Relaxed structures: Ta3Au

In Ta3Au, every Au atom was replaced by Zn, Ag or Hg. Each began in the structure of Ta3Au, and the atoms and the lattice relaxed within its symmetry.

Ta3Au (Pm-3n), relaxed in PBEsol (VASP):
{"group": "Pm-3n", "cell": {"a": 5.176}, "sites": [["Au", "2a", 0, 0, 0], ["Ta", "6c", 0, 0.5, 0.25]]}

Ta3Au (Pm-3n), relaxed in LDA (Quantum ESPRESSO):
{"group": "Pm-3n", "cell": {"a": 5.134}, "sites": [["Au", "2a", 0, 0, 0], ["Ta", "6c", 0, 0.5, 0.25]]}

Ta3Au (Pm-3n), relaxed in OFR2 (VASP):
{"group": "Pm-3n", "cell": {"a": 5.185}, "sites": [["Au", "2a", 0, 0, 0], ["Ta", "6c", 0, 0.5, 0.25]]}

Ta3Au (Pm-3n), relaxed in vdW-DF-cx (SIESTA):
{"group": "Pm-3n", "cell": {"a": 5.193}, "sites": [["Au", "2a", 0, 0, 0], ["Ta", "6c", 0, 0.5, 0.25]]}

Ta3Zn (Pm-3n), relaxed in LDA (Quantum ESPRESSO):
{"group": "Pm-3n", "cell": {"a": 5.064}, "sites": [["Ta", "6c", 0, 0.5, 0.25], ["Zn", "2a", 0, 0, 0]]}

Ta3Zn (Pm-3n), relaxed in OFR2 (VASP):
{"group": "Pm-3n", "cell": {"a": 5.121}, "sites": [["Ta", "6c", 0, 0.5, 0.25], ["Zn", "2a", 0, 0, 0]]}

Ta3Zn (Pm-3n), relaxed in HSE06 (VASP):
{"group": "Pm-3n", "cell": {"a": 5.144}, "sites": [["Ta", "6c", 0, 0.5, 0.25], ["Zn", "2a", 0, 0, 0]]}

Ta3Zn (Pm-3n), relaxed in vdW-DF-cx (SIESTA):
{"group": "Pm-3n", "cell": {"a": 5.122}, "sites": [["Ta", "6c", 0, 0.5, 0.25], ["Zn", "2a", 0, 0, 0]]}

Ta3Ag (Pm-3n), relaxed in PBEsol (VASP):
{"group": "Pm-3n", "cell": {"a": 5.179}, "sites": [["Ag", "2a", 0, 0, 0], ["Ta", "6c", 0, 0.5, 0.25]]}

Ta3Ag (Pm-3n), relaxed in LDA (Quantum ESPRESSO):
{"group": "Pm-3n", "cell": {"a": 5.135}, "sites": [["Ag", "2a", 0, 0, 0], ["Ta", "6c", 0, 0.5, 0.25]]}

Ta3Ag (Pm-3n), relaxed in OFR2 (VASP):
{"group": "Pm-3n", "cell": {"a": 5.187}, "sites": [["Ag", "2a", 0, 0, 0], ["Ta", "6c", 0, 0.5, 0.25]]}

Ta3Ag (Pm-3n), relaxed in HSE06 (VASP):
{"group": "Pm-3n", "cell": {"a": 5.211}, "sites": [["Ag", "2a", 0, 0, 0], ["Ta", "6c", 0, 0.5, 0.25]]}

Ta3Ag (Pm-3n), relaxed in vdW-DF-cx (SIESTA):
{"group": "Pm-3n", "cell": {"a": 5.195}, "sites": [["Ag", "2a", 0, 0, 0], ["Ta", "6c", 0, 0.5, 0.25]]}

Ta3Hg (Pm-3n), relaxed in LDA (Quantum ESPRESSO):
{"group": "Pm-3n", "cell": {"a": 5.191}, "sites": [["Hg", "2a", 0, 0, 0], ["Ta", "6c", 0, 0.5, 0.25]]}

Ta3Hg (Pm-3n), relaxed in OFR2 (VASP):
{"group": "Pm-3n", "cell": {"a": 5.247}, "sites": [["Hg", "2a", 0, 0, 0], ["Ta", "6c", 0, 0.5, 0.25]]}

Ta3Hg (Pm-3n), relaxed in HSE06 (VASP):
{"group": "Pm-3n", "cell": {"a": 5.268}, "sites": [["Hg", "2a", 0, 0, 0], ["Ta", "6c", 0, 0.5, 0.25]]}

Ta3Hg (Pm-3n), relaxed in vdW-DF-cx (SIESTA):
{"group": "Pm-3n", "cell": {"a": 5.245}, "sites": [["Hg", "2a", 0, 0, 0], ["Ta", "6c", 0, 0.5, 0.25]]}

Ta3Zn (Pm-3n), held on the lattice of Ta3Au, relaxed in PBEsol (VASP):
{"group": "Pm-3n", "cell": {"a": 5.176}, "sites": [["Ta", "6c", 0, 0.5, 0.25], ["Zn", "2a", 0, 0, 0]]}

Ta3Zn (Pm-3n), held on the lattice of Ta3Au, relaxed in LDA (Quantum ESPRESSO):
{"group": "Pm-3n", "cell": {"a": 5.134}, "sites": [["Ta", "6c", 0, 0.5, 0.25], ["Zn", "2a", 0, 0, 0]]}

Ta3Zn (Pm-3n), held on the lattice of Ta3Au, relaxed in r2SCAN (VASP):
{"group": "Pm-3n", "cell": {"a": 5.214}, "sites": [["Ta", "6c", 0, 0.5, 0.25], ["Zn", "2a", 0, 0, 0]]}

Ta3Zn (Pm-3n), held on the lattice of Ta3Au, relaxed in OFR2 (VASP):
{"group": "Pm-3n", "cell": {"a": 5.185}, "sites": [["Ta", "6c", 0, 0.5, 0.25], ["Zn", "2a", 0, 0, 0]]}

Ta3Zn (Pm-3n), held on the lattice of Ta3Au, relaxed in HSE06 (VASP):
{"group": "Pm-3n", "cell": {"a": 5.204}, "sites": [["Ta", "6c", 0, 0.5, 0.25], ["Zn", "2a", 0, 0, 0]]}

Ta3Zn (Pm-3n), held on the lattice of Ta3Au, relaxed in vdW-DF-cx (SIESTA):
{"group": "Pm-3n", "cell": {"a": 5.193}, "sites": [["Ta", "6c", 0, 0.5, 0.25], ["Zn", "2a", 0, 0, 0]]}
